Computed properties of MgIn3Sc4Ni2 (Amm2)

MgIn3Sc4Ni2 was built from Mg2Sc2Co (I4/mmm) by replacing Co by Ni, then replacing 75% of the Mg by In in an ordered pattern.

How was it computed?
We optimised the atoms and lattice with plane-wave r2SCAN, keeping the symmetry. For comparison we relaxed it with the hybrid HSE12s and PBEsol.

Computing times, on virtual CPUs of a shared AMD EPYC server
Method | k-points | One run
r2SCAN | 6×7×6 | 1.7 min on 1 CPU
PBEsol | 6×7×6 | 61 s on 1 CPU
r2SCAN+rVV10 | 6×7×6 | 68 s on 1 CPU
HSE12s | 6×7×6 | 86 s on 8 CPUs
One run is the wall time to compute the 10-atom cell from scratch, at fixed geometry with those k-points, plus any analysis of its bands, orbitals and charges, which differs between methods.

The properties listed below are for a state with no moment on Ni. HSE12s tends to make a metal's bands too wide and its moments too large, so a GGA is often nearer to measurement. HSE12s is a refit of the screened hybrid HSE06, with more exact exchange of half the range. The density of states is a broadened average over interpolated bands, and can be 20% or more from the value at the Fermi level itself.

What does the calculation predict?
Property | Method and value
Formation energy (eV/atom) | r2SCAN gives −0.369, PBEsol gives −0.358
Volume per atom (Å³) | r2SCAN gives 19.96, HSE12s gives 20.13, PBEsol gives 19.46
Bulk modulus (GPa) | PBEsol gives 73
Density of states within 0.4 eV of E_F (states/eV per atom) | r2SCAN gives 0.65, HSE12s gives 0.52, PBEsol gives 0.74

It has no band gap in r2SCAN. It has none in HSE12s either.

What is known of its stability?
At 0 K, r2SCAN finds no imaginary vibration at the zone centre. Its r2SCAN energy of mixing from Mg2Sc2Ni and In2Sc2Ni in the I4/mmm structure is −50 meV/atom.

Where are the atoms?
Orthorhombic, Amm2 (No. 38), with a = 4.468 Å, b = 4.478 Å, c = 19.948 Å
In 2b (1/2, 0, 0.6917), 2a (0, 0, 0.1912), 2a (0, 0, 0.8112)
Mg 2b (1/2, 0, 0.3032)
Sc 2b (1/2, 0, 0.9241), 2a (0, 0, 0.4223), 2a (0, 0, 0.5763), 2b (1/2, 0, 0.0800)
Ni 2a (0, 0, 0.0052), 2b (1/2, 0, 0.4948)